Computed properties of Sb2AlP3 (P-3m1)

This crystal was derived from In2AlP3 (P-3m1; itself made from InP by substitution) by replacing In by Sb.

Method
Structure relaxed by PBE in the program VASP. Relaxed separately: the machine-learned potential PET-OMat-S.

Computing times, on virtual CPUs of a shared server
Method | k-points | One run
PBE (VASP) | 11×11×4 | 40 s on 1 CPU
r2SCAN (VASP) | 11×11×4 | 2.9 min on 1 CPU
PET-OMat-S | n/a | under 1 s on 1 CPU
One run is the wall time to compute the 6-atom cell from scratch, at fixed geometry with those k-points, plus any analysis of its bands, orbitals and charges, which differs between methods.

A machine-learned potential finds that this structure, once disturbed, distorts and gains at least 55 meV per atom. The density of states is a broadened average over interpolated bands, and can be 20% or more from the value at the Fermi level itself. PBE: This metal's shear constants change too much with the k-mesh or smearing to give. The formation energy's elemental references include orthorhombic P.

Structure
data_Sb2AlP3
_symmetry_space_group_name_H-M 'P-3m1'
_symmetry_Int_Tables_number 164
_cell_length_a 3.861
_cell_length_b 3.861
_cell_length_c 9.433
_cell_angle_alpha 90
_cell_angle_beta 90
_cell_angle_gamma 120
loop_
_atom_site_label
_atom_site_fract_x
_atom_site_fract_y
_atom_site_fract_z
Al1 0 0 0
P1 0 0 0.5
P2 0.3333 0.6667 0.1411
Sb1 0.6667 0.3333 0.3238

Properties
Property | PBE | PET-OMat-S
Formation energy (eV/atom) | 0.009 | 0.013
Volume per atom (Å³) | 20.30 | 20.32
Bulk modulus (GPa) | 83 | 82
Density of states at E_F (states/eV per atom) | 0.34 | n/a
Highest phonon at Γ (cm⁻¹) | 264 | 270

It has no band gap in PBE, and the states at the Fermi level are mainly P p and Sb p.

Stability
At 0 K, PBE finds it unstable, with imaginary vibration at the zone centre (down to 59i cm⁻¹).